Relaxed structures: GeS

In strained GeS, one Ge atom in 16 was replaced by C or Bi. All runs used one cell of 32 atoms, in which the atoms and the lattice normal to the strained plane relaxed.

GeS (R3m), under -3% of biaxial strain in the (0001) plane, relaxed in PBE (GPAW):
{"group": "R3m", "cell": {"a": 3.684, "c": 10.62}, "sites": [["Ge", "3a", 0, 0, 0.9894], ["S", "3a", 0, 0, 0.5316]]}

C substituting for Ge in GeS (R3m), under -3% of biaxial strain in the (0001) plane, 1 in 16, relaxed in PBE (GPAW):
{"group": "R3m", "cell": {"a": 14.735, "c": 10.73}, "sites": [["C", "3a", 0, 0, 0.1313], ["Ge", "9b", 0.0047, 0.5024, 0.0173], ["Ge", "9b", 0.084, 0.1681, 0.6616], ["Ge", "9b", 0.1736, 0.0868, 0.3547], ["Ge", "18c", 0.0026, 0.2441, 0.9967], ["S", "3a", 0, 0, 0.4653], ["S", "9b", 0.0683, 0.1365, 0.1413], ["S", "9b", 0.169, 0.0845, 0.792], ["S", "9b", 0.1697, 0.3394, 0.7722], ["S", "18c", 0.0778, 0.4076, 0.145]]}

Bi substituting for Ge in GeS (R3m), under -3% of biaxial strain in the (0001) plane, 1 in 16, relaxed in PBE (GPAW):
{"group": "R3m", "cell": {"a": 14.735, "c": 10.905}, "sites": [["Bi", "3a", 0, 0, 0.9937], ["Ge", "9b", 0.001, 0.5005, 0.0021], ["Ge", "9b", 0.085, 0.17, 0.6782], ["Ge", "9b", 0.1642, 0.0821, 0.343], ["Ge", "18c", 0.0838, 0.4132, 0.684], ["S", "3a", 0, 0, 0.4743], ["S", "9b", 0.0026, 0.5013, 0.484], ["S", "9b", 0.0891, 0.1783, 0.1422], ["S", "9b", 0.1628, 0.0814, 0.7954], ["S", "18c", 0.0022, 0.2505, 0.4595]]}
